Computed properties of CsKNaI3 (C2/m)

This crystal was built from CsK2Cl3 (P-3m1) by replacing Cl by I, then replacing 50% of the K by Na in an ordered pattern.

How was it computed?
VASP relaxed the cell in r2SCAN, with PBE PAW potentials (Na_pv, K_sv, I, Cs_sv), a 450 eV cutoff, Gaussian smearing of 0.02 eV. That geometry also served for the hybrid HSE06 (VASP). A copy was also relaxed with PBEsol (VASP).

Computing times, on virtual CPUs of a shared AMD EPYC server
Method | k-points | One run
r2SCAN (VASP) | 5×5×5 | not given
r2SCAN (GPAW) | 5×5×5 | 25 min on 8 CPUs
PBEsol (VASP) | 5×5×5 | not given
HSE06 (VASP) | 3×3×3 | not given
One run is the wall time to compute the 12-atom cell from scratch, at fixed geometry with those k-points, plus any analysis of its bands, orbitals and charges, which differs between methods.

Spin-orbit coupling is left out of the properties listed below, though the crystal holds I. The formation energy's elemental references include the I2 molecule.

Where are the atoms?
Monoclinic, C2/m (No. 12), with a = 26.440 Å, b = 4.978 Å, c = 8.675 Å, β = 109.0°
I 2a (0, 0, 0), 2d (0, 1/2, 1/2), 4i (0.1543, 0, 0.507), 4i (0.3544, 0, 0.042)
Na 4i (0.0748, 0, 0.738)
K 4i (0.5776, 0, 0.247)
Cs 4i (0.2438, 0, 0.237)

What does the calculation predict?
Property | Method and value
Band gap (eV) | r2SCAN gives 4.21, HSE06 gives 4.57, PBEsol gives 3.54
Formation energy (eV/atom) | r2SCAN gives −1.744, PBEsol gives −1.553
Volume per atom (Å³) | r2SCAN gives 44.97, PBEsol gives 43.15
Harmonic-mean electron mass (m_e) | r2SCAN gives 0.344, PBEsol gives 0.313
Harmonic-mean hole mass (m_e) | r2SCAN gives 1.29, PBEsol gives 1.06

In r2SCAN the gap is direct in this ordered cell; the valence edge is mainly I p; the conduction edge is mainly I s and Na s.

What is known of its stability?
At 0 K, the machine-learned potential MACE-MPA-0 finds no imaginary vibration in a supercell of 48 atoms. Its r2SCAN energy of mixing from CsK2I3 and CsNa2I3 in the P-3m1 structure is +11 meV/atom.